Relaxed structures: AgAsO2

Films of AgAsO2 with (001) faces were cut to different thicknesses. Each has the bulk's composition, and bare surfaces. Indices refer to the conventional cell of the ordered crystal (C2). The in-plane lattice was held at the bulk's, and all atoms relaxed.

AgAsO2 (C2), relaxed in AM05 (SIESTA):
{"group": "C2", "cell": {"a": 9.395, "b": 4.477, "c": 6.775, "beta": 110.78}, "sites": [["Ag", "4c", 0.1195, 0.4822, 0.8263], ["As", "4c", 0.1642, 0.4329, 0.3297], ["O", "4c", 0.209, 0.0272, 0.394], ["O", "4c", 0.2203, 0.981, 0.8212]]}

The (001) surface of AgAsO2 (C2), 6.3 Å film, relaxed in AM05 (SIESTA):
8
Lattice="5.2042 0.0215 0 -1.9424 4.0337 0 0 0 17.1501" pbc="T T F"
O 1.275 2.978 6.606
Ag 2.956 1.261 6.8
As -0.024 2.196 7.436
O 0.898 0.612 7.9
O 0.121 2.723 9.25
As 1.4 0.397 9.714
Ag 3.534 1.54 10.35
O 3.241 3.924 10.544

The (001) surface of AgAsO2 (C2), 12.6 Å film, relaxed in AM05 (SIESTA):
16
Lattice="5.2042 0.0215 0 -1.9424 4.0337 0 0 0 23.4392" pbc="T T F"
O 1.304 2.973 6.583
Ag 2.993 1.264 6.743
As 0.012 2.193 7.432
O 0.935 0.607 7.889
O 0.177 2.73 9.234
As 1.578 0.446 9.652
O 0.176 0.009 10.597
Ag 3.558 1.64 10.597
Ag 0.761 0.293 12.842
O 4.145 1.92 12.843
As 2.929 1.096 13.787
O 2.017 3.616 14.206
O 3.204 1.699 15.55
As 2.54 3.41 16.008
Ag 1.407 0.5 16.696
O 1.124 2.886 16.856

The (001) surface of AgAsO2 (C2), 18.9 Å film, relaxed in AM05 (SIESTA):
24
Lattice="5.2042 0.0215 0 -1.9424 4.0337 0 0 0 29.7283" pbc="T T F"
O 1.301 2.965 6.558
Ag 2.991 1.256 6.717
As 0.01 2.184 7.408
O 0.934 0.599 7.866
O 0.176 2.723 9.21
As 1.582 0.44 9.627
O 0.182 0.006 10.577
Ag 3.557 1.635 10.585
Ag 0.793 0.305 12.805
O 4.16 1.922 12.822
As 2.955 1.104 13.787
O 2.045 3.618 14.196
O 3.26 1.718 15.533
As 2.715 3.473 15.942
Ag 1.426 0.609 16.924
O 1.324 3.041 16.907
Ag 1.925 3.334 19.143
O 2.041 0.901 19.152
As 0.829 0.077 20.101
O -0.08 2.6 20.518
O 1.108 0.683 21.862
As 0.445 2.394 22.32
Ag 2.574 3.54 23.011
O 4.234 1.893 23.17
